Trigonal CoPt2Ni4 from first principles

The starting structure is that of Ni (Fm-3m), with 2/7 of the Ni replaced by Pt and 1/7 of the Ni replaced by Co in one ordered arrangement.

The geometry is from r2SCAN (500 eV cutoff) under symmetry constraints. Values from PBEsol and the machine-learned potential SevenNet-l3i5 follow a separate relaxation.

Computing times, on virtual CPUs of a shared Intel Xeon server
Method | k-points | One run
r2SCAN | 15×15×15 | 2.8 min on 16 CPUs
PBEsol | 15×15×15 | 2.9 min on 6 CPUs
r2SCAN+rVV10 | 15×15×15 | 7.3 min on 8 CPUs
SevenNet-l3i5 | n/a | 1 s on 1 CPU
One run is the wall time to compute the 7-atom cell from scratch, at fixed geometry with those k-points, plus any analysis of its bands, orbitals and charges, which differs between methods.

r2SCAN tends to overstate a metal's moments. The density of states is a broadened average over interpolated bands, and can be 20% or more from the value at the Fermi level itself. Bulk CoPt2Ni4 was computed with parallel spins. At its relaxed geometry under PBEsol, the lower of two antiparallel starts ends within 15 meV per magnetic atom, so the true order is left open.

data_CoPt2Ni4
_symmetry_space_group_name_H-M 'R3m'
_symmetry_Int_Tables_number 160
_cell_length_a 2.623
_cell_length_b 2.623
_cell_length_c 43.538
_cell_angle_alpha 90
_cell_angle_beta 90
_cell_angle_gamma 120
loop_
_atom_site_label
_atom_site_fract_x
_atom_site_fract_y
_atom_site_fract_z
Co1 0 0 0.5668
Ni1 0 0 0.0002
Ni2 0 0 0.8556
Ni3 0 0 0.144
Ni4 0 0 0.4332
Pt1 0 0 0.2837
Pt2 0 0 0.7165

At 0 K, PBEsol finds no imaginary vibration at the zone centre.

Property | r2SCAN | PBEsol | SevenNet-l3i5
Formation energy (eV/atom) | 0.009 | 0.039 | 0.053
Spin moment per atom (μB) | 0.82 | 0.69 | n/a
Volume per atom (Å³) | 12.36 | 12.07 | 12.55
Bulk modulus (GPa) | n/a | n/a | 224
Density of states at E_F (states/eV per atom) | 0.89 | 1.41 | n/a
Highest phonon at Γ (cm⁻¹) | n/a | 290 | 329

It has no band gap in r2SCAN.